Relaxed structures: CdSe

Films of CdSe with (110) faces were cut to different thicknesses. Each has the bulk's composition, and bare surfaces. The in-plane lattice was held at the bulk's, and all atoms relaxed.

The (110) surface of CdSe (F-43m), 4.4 Å film, relaxed in PBE (GPAW):
4
Lattice="4.3729 0 0 0 6.1842 0 0 0 15.1947" pbc="T T F"
Se 0 1.773 6.293
Cd 2.186 2.866 7.249
Cd 0 5.958 7.946
Se 2.186 4.865 8.901

The (110) surface of CdSe (F-43m), 8.8 Å film, relaxed in PBE (GPAW):
8
Lattice="4.3729 0 0 0 6.1842 0 0 0 19.5841" pbc="T T F"
Se 0 1.586 6.307
Cd 2.186 2.798 7.07
Cd 0 0.126 8.507
Se 2.186 4.766 8.802
Se 0 1.674 10.782
Cd 2.186 3.218 11.077
Cd 0 5.89 12.514
Se 2.186 4.678 13.277
